Relaxed structures: LaCoPdSb2

In LaCoPdSb2, every Co atom was replaced by Mn, Fe or Ir. Each began in the structure of LaCoPdSb2, and the atoms and the lattice relaxed within its symmetry.

LaCoPdSb2 (P4/nmm), relaxed in PBEsol (GPAW):
{"group": "P4/nmm", "origin": 2, "cell": {"a": 4.508, "c": 10.036}, "sites": [["Co", "2c", 0.25, 0.25, 0.3906], ["La", "2c", 0.25, 0.25, 0.7482], ["Pd", "2a", 0.25, 0.75, 0], ["Sb", "2b", 0.25, 0.75, 0.5], ["Sb", "2c", 0.25, 0.25, 0.1457]]}

LaMnPdSb2 (P4/nmm), spin-polarized, relaxed in PBEsol (GPAW):
{"group": "P4/nmm", "origin": 2, "cell": {"a": 4.683, "c": 9.886}, "sites": [["La", "2c", 0.25, 0.25, 0.754], ["Mn", "2c", 0.25, 0.25, 0.3908], ["Pd", "2a", 0.25, 0.75, 0], ["Sb", "2b", 0.25, 0.75, 0.5], ["Sb", "2c", 0.25, 0.25, 0.1373]]}

LaFePdSb2 (P4/nmm), relaxed in PBEsol (GPAW):
{"group": "P4/nmm", "origin": 2, "cell": {"a": 4.524, "c": 10.048}, "sites": [["Fe", "2c", 0.25, 0.25, 0.3875], ["La", "2c", 0.25, 0.25, 0.7453], ["Pd", "2a", 0.25, 0.75, 0], ["Sb", "2b", 0.25, 0.75, 0.5], ["Sb", "2c", 0.25, 0.25, 0.145]]}

LaIrPdSb2 (P4/nmm), relaxed in PBEsol (GPAW):
{"group": "P4/nmm", "origin": 2, "cell": {"a": 4.588, "c": 10.362}, "sites": [["Ir", "2c", 0.25, 0.25, 0.3817], ["La", "2c", 0.25, 0.25, 0.7532], ["Pd", "2a", 0.25, 0.75, 0], ["Sb", "2b", 0.25, 0.75, 0.5], ["Sb", "2c", 0.25, 0.25, 0.1335]]}

LaIrPdSb2 (P4/nmm), held on the lattice of LaCoPdSb2, relaxed in r2SCAN (VASP):
{"group": "P4/nmm", "origin": 2, "cell": {"a": 4.559, "c": 10.115}, "sites": [["Ir", "2c", 0.25, 0.25, 0.3823], ["La", "2c", 0.25, 0.25, 0.7532], ["Pd", "2a", 0.25, 0.75, 0], ["Sb", "2b", 0.25, 0.75, 0.5], ["Sb", "2c", 0.25, 0.25, 0.1323]]}

LaIrPdSb2 (P4/nmm), held on the lattice of LaCoPdSb2, relaxed in PBEsol (GPAW):
{"group": "P4/nmm", "origin": 2, "cell": {"a": 4.508, "c": 10.036}, "sites": [["Ir", "2c", 0.25, 0.25, 0.381], ["La", "2c", 0.25, 0.25, 0.7528], ["Pd", "2a", 0.25, 0.75, 0], ["Sb", "2b", 0.25, 0.75, 0.5], ["Sb", "2c", 0.25, 0.25, 0.1317]]}
